Orthorhombic Hf4Ge3Sn from first principles

Hf4Ge3Sn was built from Si4Ge3Sn (Cmm2; itself made from Si by substitution) by replacing Si by Hf.

Structure relaxed by r2SCAN in the program VASP. Also run on that structure: TASK (VASP). Relaxed separately: PBEsol (VASP).

Computing times, on virtual CPUs of a shared Intel Xeon server
Method | k-points | One run
r2SCAN (VASP) | 6×6×6 | 3.3 min on 2 CPUs
PBEsol (VASP) | 6×6×6 | 2.5 min on 1 CPU
LAK (VASP) | 6×6×6 | 6.2 min on 1 CPU
TASK (VASP) | 6×6×6 | 16 min on 2 CPUs
HSE06 (VASP) | 4×4×4 | 22 min on 16 CPUs
One run is the wall time to compute the 8-atom cell from scratch, at fixed geometry with those k-points, plus any analysis of its bands, orbitals and charges, which differs between methods.

An atom moved by 1.6 Å as the cell relaxed, so its bonds may not be those that it was built with. The cell's proportions changed by 43% as it relaxed. A machine-learned potential finds that this structure, once disturbed, distorts and gains at least 21 meV per atom. Optical values are for the mean permittivity over polarisations, from direct transitions, broadened by 0.1 eV or more, and lack excitons, local fields and phonons. They have a k-mesh of their own (10×10×10), which can leave them a few per cent off. Free electrons have Gaussian fillings of 0.2 eV here, and an assumed damping of 0.1 eV. In tests on known metals, the reflectance of orange or red light was typically 5 points off, but up to 30 in coloured ones such as copper and gold. In tests on known crystals, the index and extinction at 193 nm were typically 0.1 off, and at times 0.6. TASK is a meta-GGA for band gaps, whose exchange depends strongly on the kinetic energy density, with LDA correlation. The density of states is a broadened average over interpolated bands, and can be 20% or more from the value at the Fermi level itself.

data_Hf4Ge3Sn
_symmetry_space_group_name_H-M 'Cmm2'
_symmetry_Int_Tables_number 35
_cell_length_a 6.41
_cell_length_b 8.638
_cell_length_c 5.694
_cell_angle_alpha 90
_cell_angle_beta 90
_cell_angle_gamma 90
loop_
_atom_site_label
_atom_site_fract_x
_atom_site_fract_y
_atom_site_fract_z
Hf1 0.25 0.25 0.2181
Hf2 0 0.2814 0.7071
Ge1 0.2167 0 0.5347
Ge2 0 0.5 0.0861
Sn1 0 0 0.9941

Property | r2SCAN | PBEsol | TASK
Formation energy (eV/atom) | −0.345 | −0.410 | n/a
Volume per atom (Å³) | 19.71 | 19.22 | n/a
Reflectance at 589 nm (%) | 48.2 | 54.2 | 46.5
Refractive index at 589 nm | 3.44 | 3.92 | 3.21
Extinction coefficient at 193 nm | 2.61 | 2.73 | 2.52
Density of states at E_F (states/eV per atom) | 0.56 | 0.62 | 0.47

It has no band gap in r2SCAN, and the states at the Fermi level are mainly Hf d.